Relaxed structures from a DFT study of interstitial Ru in YOF (R-3m)

They can include metastable forms and reference structures, such as a clean host or a free molecule. Learned potentials proposed many of the starting structures, and made any amorphous part.

A periodic cell (F22O22RuY22, charge -1, net moment 1 μB), relaxed in DD-RSH-CAM:
67
Lattice="7.5924 -6.5752 0 -7.5924 -2.1917 6.2998 -1.8981 -7.6711 -6.2998" pbc="T T T"
F 0.122 -8.947 -5.587
F 1.792 -11.874 -5.512
Y 3.675 -13.108 -4.612
Y -1.87 -9.908 -4.562
Y 1.925 -9.832 -4.552
O -1.92 -7.575 -4.151
O 1.874 -7.642 -4.052
O 3.889 -10.963 -4.044
O -0.012 -10.964 -3.929
O -1.89 -9.74 -2.352
O 0.08 -13.107 -2.279
O -5.638 -9.872 -2.335
O 1.941 -9.846 -2.331
O 5.689 -9.843 -2.268
O -3.783 -6.558 -2.287
O -0.013 -6.591 -2.309
Y 1.897 -7.662 -1.774
Y -1.895 -7.629 -1.787
Y -1.82 -14.116 -1.67
Y -3.779 -10.953 -1.747
Y 3.824 -10.952 -1.749
Y 0.024 -10.914 -1.734
Y -5.66 -7.661 -1.742
Y 5.611 -7.65 -1.684
Y 0.036 -4.385 -1.688
F -1.917 -11.837 -0.846
F -5.588 -12.004 -0.71
F 1.936 -11.99 -0.676
F -7.336 -8.834 -0.713
F -3.795 -8.769 -0.701
F 0.033 -8.776 -0.674
F 3.747 -8.766 -0.722
F -1.879 -5.457 -0.669
F 1.886 -5.51 -0.685
F 0.093 -2.387 -0.707
F 4.631 -6.025 -0.317
Ru -1.988 -16.288 -0.009
F -1.099 -13.622 0.455
F -3.739 -10.931 0.747
F 0.029 -10.947 0.728
F -1.868 -7.668 0.654
F 1.905 -7.695 0.717
F -5.647 -7.589 0.715
F -3.773 -4.351 0.71
F 0.031 -4.431 0.756
F -1.911 -1.407 0.769
Y -3.781 -8.76 1.703
Y -7.549 -8.656 1.715
Y -1.815 -11.989 1.796
Y 3.805 -8.788 1.761
Y 0.029 -8.742 1.806
Y -5.65 -5.461 1.789
Y -1.866 -5.519 1.787
Y 1.915 -5.47 1.771
O -1.841 -9.81 2.33
O -3.753 -6.568 2.295
O 0.04 -6.58 2.325
O 3.771 -6.597 2.326
O 1.887 -9.858 2.357
O -1.858 -3.397 2.371
O -7.485 -6.505 2.465
O -3.862 -8.801 3.851
O -5.589 -5.486 4.048
O 0.005 -8.724 4.145
O -1.882 -5.589 4.09
Y -3.796 -6.634 4.581
Y -5.618 -3.32 4.61

A periodic cell (F22O22RuY22, charge -2), relaxed in DD-RSH-CAM:
67
Lattice="7.5924 -6.5752 0 -7.5924 -2.1917 6.2998 -1.8981 -7.6711 -6.2998" pbc="T T T"
F 1.815 -11.854 -5.568
F 0.045 -8.926 -5.543
Y 3.658 -13.091 -4.662
Y -1.908 -9.905 -4.581
Y 1.905 -9.811 -4.566
O -1.976 -7.602 -4.166
O 3.893 -10.927 -4.065
O 1.872 -7.63 -4.064
O -0.028 -10.99 -3.96
O -5.614 -9.884 -2.389
O 1.896 -9.854 -2.373
O -1.879 -9.741 -2.356
O 0.096 -13.121 -2.296
O 5.689 -9.846 -2.252
O -0.038 -6.573 -2.344
O -3.775 -6.531 -2.292
Y 0.018 -10.922 -1.751
Y 3.815 -10.934 -1.774
Y 1.872 -7.652 -1.808
Y -5.631 -7.649 -1.754
Y -1.897 -7.618 -1.822
Y -3.788 -10.948 -1.734
Y 0.021 -4.374 -1.684
Y -1.825 -14.105 -1.604
Y 5.604 -7.633 -1.583
F -1.94 -11.816 -0.8
F 3.622 -8.799 -0.799
F 0.163 -2.326 -0.75
F 1.936 -11.969 -0.69
F -5.612 -11.932 -0.663
F -3.794 -8.752 -0.711
F 0.039 -8.748 -0.708
F -1.888 -5.466 -0.656
F 1.841 -5.524 -0.684
F -7.009 -8.957 -0.598
F 4.38 -6.244 -0.172
Ru -2.046 -16.204 -0.001
F -0.75 -13.476 0.311
F -1.98 -1.872 0.567
F 0.039 -10.888 0.725
F -1.864 -7.685 0.662
F -3.783 -4.351 0.727
F 0.014 -4.411 0.728
F -3.737 -10.896 0.755
F 1.883 -7.704 0.754
F -5.581 -7.526 0.774
Y -7.579 -8.634 1.626
Y 3.779 -8.799 1.748
Y -3.768 -8.746 1.714
Y -1.791 -11.973 1.789
Y 0.018 -8.733 1.848
Y -5.642 -5.463 1.817
Y -1.862 -5.515 1.814
Y 1.912 -5.493 1.772
O -3.727 -6.557 2.322
O 0.029 -6.56 2.33
O 3.784 -6.615 2.338
O 1.873 -9.863 2.379
O -1.833 -9.816 2.354
O -1.831 -3.436 2.427
O -7.504 -6.471 2.484
O -3.857 -8.777 3.855
O -1.902 -5.583 4.141
O -5.555 -5.497 4.066
O 0.038 -8.685 4.167
Y -3.784 -6.665 4.613
Y -5.611 -3.285 4.628

A periodic cell (F22O22RuY22), relaxed in DD-RSH-CAM:
67
Lattice="7.5924 -6.5752 0 -7.5924 -2.1917 6.2998 -1.8981 -7.6711 -6.2998" pbc="T T T"
F -0.051 -8.761 -5.657
Y 1.856 -9.756 -4.682
Y -1.901 -9.851 -4.557
Y 3.773 -13.099 -4.532
O 0.02 -10.927 -4.003
O 3.86 -10.79 -3.965
O -1.936 -7.656 -3.984
Ru 3.803 -8.771 -3.148
O 2.007 -9.719 -2.358
O 0.001 -13.129 -2.317
O -1.895 -9.869 -2.315
O -5.695 -9.848 -2.268
O 3.741 -6.752 -2.334
O -0.061 -6.556 -2.267
O -3.809 -6.524 -2.32
O 5.899 -10.003 -2.141
Y -3.787 -10.963 -1.79
Y 0.033 -10.928 -1.782
Y -5.698 -7.64 -1.751
Y -1.925 -7.669 -1.744
Y 1.786 -7.616 -1.712
Y 0.091 -4.415 -1.713
Y 3.899 -10.953 -1.622
Y 5.744 -7.77 -1.616
F -3.788 -8.689 -0.754
F -1.829 -12.061 -0.702
F 1.884 -11.943 -0.748
F -0.009 -8.796 -0.723
F -7.623 -8.726 -0.701
F 1.982 -5.483 -0.674
F -1.93 -5.593 -0.584
F 0.058 -2.192 -0.644
F 3.876 -8.832 -0.415
F -3.868 -10.913 0.413
F -5.654 -7.553 0.581
F -1.982 -14.244 0.663
F 0.013 -10.926 0.713
F -1.884 -7.782 0.74
F 1.837 -7.664 0.698
F 5.749 -7.615 0.738
F 0.037 -4.419 0.698
F 3.848 -4.351 0.73
F -3.804 -4.477 0.754
Y -3.896 -8.778 1.628
Y -1.788 -12.106 1.692
Y -7.69 -8.732 1.709
Y -5.666 -5.484 1.743
Y -1.895 -5.512 1.75
Y -0.029 -8.797 1.776
Y 3.787 -8.758 1.783
Y 1.901 -5.47 1.753
O -5.904 -9.712 2.148
O 1.897 -9.857 2.31
O -7.538 -6.59 2.261
O -3.781 -6.631 2.325
O 0 -6.596 2.311
O 3.793 -6.563 2.293
O -1.897 -3.301 2.262
O -2 -10.007 2.352
O -0.015 -8.796 3.999
O -5.658 -5.494 3.98
O -1.892 -5.489 4.005
Y -3.772 -6.623 4.533
Y 0.001 -6.583 4.541
Y -5.688 -3.3 4.553
F -1.948 -7.704 5.564
F -3.852 -4.438 5.555

A periodic cell (F22O22RuY22, charge +6, net moment 4 μB), relaxed in HSE06:
67
Lattice="7.5924 -6.5752 0 -7.5924 -2.1917 6.2998 -1.8981 -7.6711 -6.2998" pbc="T T T"
F 1.952 -12.017 -5.572
F -0.023 -8.681 -5.62
Y 1.661 -9.895 -4.864
Y 3.757 -13.209 -4.552
Y -1.915 -9.879 -4.515
O 3.734 -10.491 -4.175
O -1.899 -7.643 -4.025
O 0.036 -10.899 -3.938
Ru 3.823 -8.633 -3.185
O 2.39 -9.757 -2.459
O -3.785 -6.405 -2.369
O -0.012 -13.132 -2.302
O -1.893 -9.839 -2.288
O 5.249 -9.64 -2.332
O 0.105 -6.626 -2.339
O -5.709 -9.834 -2.239
O 3.816 -7.082 -2.145
Y -3.797 -10.933 -1.797
Y -5.746 -7.639 -1.779
Y -1.878 -7.647 -1.83
Y -0.085 -11.006 -1.735
Y 0.161 -4.452 -1.67
Y 1.763 -7.623 -1.397
Y 5.917 -7.601 -1.439
Y 3.827 -11.105 -1.299
F -3.796 -8.565 -0.869
F -1.81 -12.088 -0.737
F 1.834 -11.933 -0.663
F 0.121 -8.903 -0.743
F -7.659 -8.712 -0.665
F 2.027 -5.509 -0.726
F -1.782 -5.404 -0.723
F -0.033 -2.311 -0.701
F 3.616 -8.942 -0.378
F -3.712 -10.867 0.431
F -1.793 -7.71 0.607
F -5.752 -7.65 0.706
F 0.106 -4.421 0.72
F -2.002 -14.202 0.761
F -0.029 -10.898 0.775
F 1.804 -7.607 0.8
F 5.719 -7.645 0.759
F -3.766 -4.594 0.882
Y -3.768 -8.544 1.304
Y -1.698 -12.095 1.491
Y -7.675 -8.713 1.712
Y 3.804 -8.77 1.834
Y 0.057 -8.736 1.777
Y -5.685 -5.472 1.836
Y -1.815 -5.479 1.809
Y 1.904 -5.471 1.803
O -5.3 -9.996 2.257
O -2.23 -9.964 2.302
O 1.898 -9.864 2.315
O 0.014 -6.598 2.345
O 3.801 -6.573 2.308
O -1.877 -3.29 2.269
O -3.755 -6.707 2.384
O -7.649 -6.552 2.395
O -0.021 -8.806 3.987
O -5.656 -5.493 4.034
O -1.878 -5.455 4.025
Y 0.007 -6.573 4.546
Y -5.666 -3.254 4.537
Y -3.731 -6.499 4.565
F -3.829 -4.398 5.54
F -1.954 -7.69 5.585

A periodic cell (F22O22RuY22, charge +5, atomic moments summing to 2.7 μB), relaxed in r2SCAN:
67
Lattice="7.5924 -6.5752 0 -7.5924 -2.1917 6.2998 -1.8981 -7.6711 -6.2998" pbc="T T T"
F 0.01 -8.696 -5.628
Y 1.754 -9.932 -4.907
Y 3.771 -13.162 -4.531
Y -1.889 -9.872 -4.536
O 3.79 -10.524 -4.08
O 0.075 -10.902 -3.975
O -1.883 -7.635 -4
Ru 3.797 -8.767 -3.152
O -0.005 -13.125 -2.313
O -1.878 -9.856 -2.303
O 2.262 -9.666 -2.25
O 5.336 -9.663 -2.258
O 0.093 -6.588 -2.338
O -3.797 -6.461 -2.332
O -5.714 -9.86 -2.24
O 3.803 -7.009 -2.224
Y -3.794 -10.954 -1.823
Y -0.016 -10.963 -1.76
Y -5.75 -7.666 -1.769
Y -1.873 -7.67 -1.796
Y 0.07 -4.406 -1.708
Y 3.799 -11.116 -1.371
Y 1.766 -7.596 -1.415
Y 5.84 -7.602 -1.397
F -1.822 -12.083 -0.797
F -3.793 -8.607 -0.833
F 1.833 -12.002 -0.656
F 0.037 -8.825 -0.716
F -7.674 -8.743 -0.704
F -1.817 -5.451 -0.701
F 1.986 -5.465 -0.698
F -0.009 -2.262 -0.676
F 3.807 -8.811 -0.389
F -3.802 -10.913 0.385
F -1.983 -14.261 0.695
F -0.035 -10.9 0.712
F -5.773 -7.699 0.699
F -1.831 -7.724 0.654
F 0.084 -4.408 0.701
F 3.866 -4.388 0.708
F 1.825 -7.644 0.794
F 5.775 -7.595 0.806
F -3.797 -4.542 0.83
Y -1.764 -12.129 1.411
Y -3.797 -8.609 1.368
Y -7.661 -8.744 1.704
Y 0.019 -8.762 1.757
Y 3.796 -8.772 1.819
Y -5.717 -5.48 1.793
Y -1.84 -5.485 1.765
Y 1.906 -5.472 1.776
O -2.26 -10.059 2.248
O -1.876 -3.29 2.237
O -5.334 -10.062 2.254
O 1.88 -9.869 2.299
O -3.793 -6.689 2.328
O -7.683 -6.561 2.335
O 0.008 -6.601 2.31
O 3.806 -6.574 2.302
O -0.073 -8.823 3.971
O -5.706 -5.516 3.997
O -1.905 -5.481 3.994
Y -3.768 -6.564 4.527
Y -0.005 -6.582 4.52
Y -5.701 -3.278 4.532
F -3.873 -4.459 5.49
F -1.965 -7.666 5.588
